Relaxed structures: GeO2

In strained GeO2, one Ge atom in 8 was replaced by Ag or Sb. All runs used one cell of 24 atoms, in which the atoms and the lattice normal to the strained plane relaxed.

GeO2 (P42/mnm), under -2% of biaxial strain in the (001) plane, relaxed in PBE (GPAW):
{"group": "P4_2/mnm", "cell": {"a": 4.396, "c": 2.95}, "sites": [["Ge", "2a", 0, 0, 0], ["O", "4g", 0.1943, 0.1943, 0.5]]}

Ag substituting for Ge in GeO2 (P42/mnm), under -2% of biaxial strain in the (001) plane, 1 in 8, spin-polarized, relaxed in PBE (GPAW):
{"group": "Immm", "cell": {"a": 6.217, "b": 6.217, "c": 12.044}, "sites": [["Ag", "2d", 0, 0.5, 0], ["Ge", "2b", 0, 0.5, 0.5], ["Ge", "4i", 0, 0, 0.1254], ["Ge", "4i", 0, 0, 0.3727], ["Ge", "4j", 0, 0.5, 0.2537], ["O", "4e", 0.1927, 0, 0], ["O", "4f", 0.18, 0, 0.5], ["O", "8l", 0, 0.3002, 0.1349], ["O", "8l", 0, 0.3064, 0.3759], ["O", "8m", 0.1944, 0, 0.2501]]}

Sb substituting for Ge in GeO2 (P42/mnm), under -2% of biaxial strain in the (001) plane, 1 in 8, relaxed in PBE (GPAW):
{"group": "Immm", "cell": {"a": 6.217, "b": 6.217, "c": 12.219}, "sites": [["Ge", "2b", 0, 0.5, 0.5], ["Ge", "4i", 0, 0, 0.1262], ["Ge", "4i", 0, 0, 0.3716], ["Ge", "4j", 0, 0.5, 0.2558], ["O", "4e", 0.193, 0, 0], ["O", "4f", 0.1857, 0, 0.5], ["O", "8l", 0, 0.302, 0.1316], ["O", "8l", 0, 0.3048, 0.3766], ["O", "8m", 0.1955, 0, 0.2497], ["Sb", "2d", 0, 0.5, 0]]}
